Relaxed structures: SnGe4C

One point defect at a time was put into SnGe4C: C vacancy; Ge vacancy (next to 4 Ge). The perfect cell has 24 atoms. Its lattice was held, and the atoms relaxed.

A neutral C vacancy in SnGe4C (P3m1), 24-atom cell, relaxed in PBE (GPAW):
{"group": "P3m1", "cell": {"a": 7.843, "c": 9.859}, "sites": [["C", "3d", 0.5167, 0.0334, 0.3582], ["Ge", "1a", 0, 0, 0.4313], ["Ge", "1b", "1/3", "2/3", 0.2989], ["Ge", "1c", "2/3", "1/3", 0.6591], ["Ge", "1c", "2/3", "1/3", 0.9071], ["Ge", "3d", 0.1473, 0.2945, 0.6324], ["Ge", "3d", 0.1631, 0.3263, 0.8881], ["Ge", "3d", 0.3701, 0.1851, 0.3089], ["Ge", "3d", 0.5005, 0.0011, 0.5614], ["Sn", "1b", "1/3", "2/3", 0.0135], ["Sn", "3d", 0.3271, 0.1635, 0.0319]]}

A neutral Ge vacancy (next to 4 Ge) in SnGe4C (P3m1), 24-atom cell, relaxed in PBE (GPAW):
{"group": "P3m1", "cell": {"a": 7.843, "c": 9.859}, "sites": [["C", "1b", "1/3", "2/3", 0.3555], ["C", "3d", 0.3276, 0.1638, 0.3613], ["Ge", "1a", 0, 0, 0.6992], ["Ge", "1b", "1/3", "2/3", 0.559], ["Ge", "1c", "2/3", "1/3", 0.3041], ["Ge", "3d", 0.0153, 0.5077, 0.907], ["Ge", "3d", 0.1645, 0.329, 0.2958], ["Ge", "3d", 0.3142, 0.1571, 0.565], ["Ge", "3d", 0.5028, 0.0056, 0.6566], ["Sn", "1c", "2/3", "1/3", 0.0262], ["Sn", "3d", 0.1348, 0.2697, 0.018]]}
